Relaxed structures: Au4CuInSn6

One point defect at a time was put into Au4CuInSn6: Sn vacancy (next to 4 Au and 2 Cu); Sn vacancy (next to 3 Au and 1 Cu). The perfect cell has 24 atoms. Its lattice was held, and the atoms relaxed.

Au4CuInSn6 (P1), relaxed in r2SCAN:
24
Lattice="-0.2537 -4.3304 5.5522 0.2537 -4.3304 -5.5522 11.6715 2.1652 -0.5419" pbc="T T T"
Cu 11.795 -2.161 -5.852
Sn 6.819 -2.172 -4.58
Sn 2.521 -4.332 -3.988
Au 4.238 -2.166 -3.31
Au 8.08 -4.334 -3.202
Au 11.731 -2.16 -3.112
Sn 5.461 -4.328 -1.953
Sn 9.232 -2.169 -1.744
Sn 0.945 -6.489 -1.022
Sn 0.945 -2.159 -1.022
In 3.78 -6.493 -0.517
In 3.78 -2.163 -0.517
Au 7.846 -4.338 -0.427
Au 7.846 -0.007 -0.427
Cu 11.541 -2.161 -0.299
Sn 10.393 -4.326 0.928
Sn 10.393 0.004 0.928
Sn 6.566 -2.172 0.972
Sn 2.268 -4.332 1.565
Au 3.984 -2.166 2.242
Au 7.827 -4.334 2.35
Au 11.478 -2.16 2.44
Sn 5.208 -4.328 3.599
Sn 8.978 -2.169 3.808

Au4CuInSn6 (P1), relaxed in PBEsol:
24
Lattice="-0.2215 -4.3059 5.4766 0.2215 -4.3059 -5.4766 11.6678 2.153 -0.4669" pbc="T T T"
Cu 11.764 -2.149 -5.721
Sn 6.779 -2.16 -4.468
Sn 2.502 -4.307 -3.933
Au 4.208 -2.152 -3.211
Au 8.077 -4.31 -3.109
Au 11.709 -2.148 -3.02
Sn 5.464 -4.303 -1.886
Sn 9.231 -2.157 -1.664
Sn 0.951 -6.453 -1.037
Sn 0.951 -2.147 -1.037
In 3.764 -6.458 -0.461
In 3.764 -2.152 -0.461
Au 7.835 -4.314 -0.371
Au 7.835 -0.008 -0.371
Cu 11.543 -2.149 -0.245
Sn 10.387 -4.303 0.968
Sn 6.557 -2.16 1.009
Sn 10.387 0.003 0.968
Sn 2.281 -4.307 1.543
Au 3.986 -2.152 2.266
Au 7.855 -4.31 2.368
Au 11.487 -2.148 2.456
Sn 5.243 -4.303 3.591
Sn 9.01 -2.157 3.812

A neutral Sn vacancy (next to 4 Au and 2 Cu) in Au4CuInSn6 (P1), 24-atom cell, relaxed in r2SCAN:
23
Lattice="-0.2537 -4.3304 5.5522 0.2537 -4.3304 -5.5522 11.6715 2.1652 -0.5419" pbc="T T T"
Cu 11.805 -2.046 -5.844
Sn 6.862 -2.234 -4.593
Sn 2.477 -4.345 -3.977
Au 4.254 -2.177 -3.344
Au 8.161 -4.337 -3.202
Au 11.733 -2.064 -3.115
Sn 5.453 -4.324 -1.936
Sn 9.28 -2.175 -1.723
Sn 0.919 -6.5 -1.257
Sn 0.819 -2.161 -0.712
In 3.71 -2.131 -0.576
In 3.72 -6.49 -0.541
Au 7.808 -4.34 -0.434
Au 7.957 -0.016 -0.417
Cu 11.585 -2.287 -0.29
Sn 10.339 -4.327 0.928
Sn 6.61 -2.12 0.955
Sn 2.254 -4.302 1.605
Au 4.02 -2.141 2.197
Au 7.782 -4.344 2.35
Au 11.482 -2.263 2.431
Sn 5.221 -4.318 3.601
Sn 9.019 -2.174 3.82

A neutral Sn vacancy (next to 4 Au and 2 Cu) in Au4CuInSn6 (P1), 24-atom cell, relaxed in PBEsol:
23
Lattice="-0.2215 -4.3059 5.4766 0.2215 -4.3059 -5.4766 11.6678 2.153 -0.4669" pbc="T T T"
Cu 11.783 -2.017 -5.72
Sn 6.824 -2.221 -4.484
Sn 2.478 -4.303 -3.925
Au 4.248 -2.156 -3.229
Au 8.155 -4.319 -3.112
Au 11.715 -2.046 -3.036
Sn 5.456 -4.299 -1.867
Sn 9.279 -2.167 -1.652
Sn 0.929 -6.461 -1.285
Sn 0.769 -2.15 -0.726
In 3.699 -6.451 -0.477
In 3.655 -2.116 -0.513
Au 7.794 -4.315 -0.381
Au 7.963 -0.02 -0.361
Cu 11.592 -2.291 -0.241
Sn 10.323 -4.302 0.964
Sn 6.588 -2.11 0.988
Sn 2.284 -4.292 1.578
Au 4.022 -2.137 2.232
Au 7.81 -4.317 2.365
Au 11.497 -2.256 2.439
Sn 5.266 -4.293 3.625
Sn 9.051 -2.163 3.822

A neutral Sn vacancy (next to 3 Au and 1 Cu) in Au4CuInSn6 (P1), 24-atom cell, relaxed in r2SCAN:
23
Lattice="-0.2537 -4.3304 5.5522 0.2537 -4.3304 -5.5522 11.6715 2.1652 -0.5419" pbc="T T T"
Sn 6.87 -2.248 -4.632
In 2.652 -4.613 -4.199
Au 8.094 -4.456 -3.281
Au 11.797 -2.234 -3.317
Au 3.846 -2.285 -2.901
Sn 5.47 -4.326 -1.917
Sn 9.322 -2.224 -1.869
Sn 1.455 -2.259 -1.352
Sn 1.073 -6.576 -1.203
Au 7.998 -4.417 -0.485
Au 7.877 -0.103 -0.502
In 3.899 -6.547 -0.315
Cu 0.047 -4.323 0.009
Cu 0.02 -0.18 -0.005
Sn 10.564 -4.41 0.707
Sn 6.441 -2.263 0.839
Sn 10.441 -0.097 0.756
Sn 2.412 -4.287 1.373
Au 7.715 -4.377 2.282
Au 4.086 -2.279 2.303
Au -0.107 -4.433 2.799
Sn 5.108 -4.557 3.714
Sn 9.038 -2.286 3.67

A neutral Sn vacancy (next to 3 Au and 1 Cu) in Au4CuInSn6 (P1), 24-atom cell, relaxed in PBEsol:
23
Lattice="-0.2215 -4.3059 5.4766 0.2215 -4.3059 -5.4766 11.6678 2.153 -0.4669" pbc="T T T"
Sn 6.814 -2.247 -4.488
In 2.625 -4.58 -4.142
Au 8.094 -4.445 -3.19
Au 3.837 -2.258 -2.855
Au 0.123 -4.366 -2.742
Sn 5.449 -4.287 -1.859
Sn 9.324 -2.225 -1.793
Sn 1.459 -2.246 -1.322
Sn 1.097 -6.542 -1.223
Au 7.864 -0.106 -0.451
Au 7.938 -4.392 -0.447
In 3.896 -6.521 -0.274
Cu 0.038 -4.318 0.006
Cu 0.022 -0.16 -0.001
Sn 10.502 -4.389 0.79
Sn 10.436 -0.095 0.81
Sn 6.43 -2.254 0.892
Sn 2.409 -4.241 1.354
Au 7.813 -4.357 2.286
Au 4.061 -2.256 2.326
Au -0.089 -4.418 2.752
Sn 5.174 -4.534 3.654
Sn 9.082 -2.269 3.693
